Computed properties of Hf2Zr4Pt3AuNi2Al6 (Cm)

Hf2Zr4Pt3AuNi2Al6 was derived from HfZr2Pt2NiAl3 (Amm2) by replacing 25% of the Pt by Au in an ordered pattern.

Structure relaxed by r2SCAN in our DFT code. Relaxed separately: the hybrid HSE06 (our DFT code) and PBEsol (our DFT code).

Computing times, on virtual CPUs of a shared AMD EPYC server
Method | k-points | One run
r2SCAN (our DFT code) | 5×5×5 | 2.9 min on 2 CPUs
r2SCAN (VASP) | 5×5×5 | not given
PBEsol (our DFT code) | 5×5×5 | 3.1 min on 1 CPU
MGGAC (VASP) | 5×5×5 | not given
r2SCAN+rVV10 (our DFT code) | 5×5×5 | 94 s on 2 CPUs
HSEsol (our DFT code) | 5×5×5 | 2.7 min on 16 CPUs
HSE06 (our DFT code) | 5×5×5 | 2.1 min on 16 CPUs
One run is the wall time to compute the 18-atom cell from scratch, at fixed geometry with those k-points, plus any analysis of its bands, orbitals and charges, which differs between methods.

A machine-learned potential finds that this structure, once disturbed, distorts and gains at least 5 meV per atom. The properties listed below are for a state with no moment on Ni. HSE06 tends to make a metal's bands too wide and its moments too large, so a GGA is often nearer to measurement. The density of states is a broadened average over interpolated bands, and can be 20% or more from the value at the Fermi level itself.

The crystal is monoclinic (Cm). Its primitive cell in extended XYZ format, in Å:
18
Lattice="-7.2493 0 0 0 0.0019 7.0286 3.6246 6.0585 3.5159" pbc="T T T"
Al 1.812 6.054 6.054
Al -5.437 0.011 2.564
Al -1.812 1.46 5.098
Al -5.437 1.455 5.066
Al 1.812 4.598 8.587
Al -1.812 4.604 8.599
Ni -0.008 0.002 4.253
Ni -3.616 0.002 4.253
Zr -0.039 2.423 2.854
Zr -3.585 2.423 2.854
Zr -3.59 3.662 6.332
Zr -0.035 3.662 6.332
Hf 3.581 6.032 3.506
Hf 0.044 6.032 3.506
Au -5.437 1.999 7.74
Pt -1.812 2.001 7.743
Pt -1.812 4.083 4.227
Pt 1.812 4.043 4.227

At 0 K, the machine-learned potential SevenNet-l3i5 finds no imaginary vibration in a supercell of 36 atoms.

Formation energy (eV/atom): r2SCAN gives −0.912, HSE06 gives −0.950, PBEsol gives −0.858
Volume per atom (Å³): r2SCAN gives 17.15, HSE06 gives 17.10, PBEsol gives 16.87
Density of states within 0.4 eV of E_F (states/eV per atom): r2SCAN gives 0.41, HSE06 gives 0.27, PBEsol gives 0.46

It has no band gap in r2SCAN. It has none in HSEsol or HSE06 either.